Relaxed structures: Si2VMo2N5

In Si2VMo2N5, every V atom was replaced by Al, Cr or Hf. Each began in the structure of Si2VMo2N5, and the atoms and the lattice relaxed within its symmetry.

Si2HfMo2N5 (R3m), held on the lattice of Si2VMo2N5, relaxed in PBEsol:
{"group": "R3m", "cell": {"a": 2.756, "c": 39.852}, "sites": [["Hf", "3a", 0, 0, 0.2022], ["Mo", "3a", 0, 0, 0.0005], ["Mo", "3a", 0, 0, 0.7979], ["N", "3a", 0, 0, 0.0891], ["N", "3a", 0, 0, 0.295], ["N", "3a", 0, 0, 0.4973], ["N", "3a", 0, 0, 0.7056], ["N", "3a", 0, 0, 0.9114], ["Si", "3a", 0, 0, 0.3988], ["Si", "3a", 0, 0, 0.6021]]}
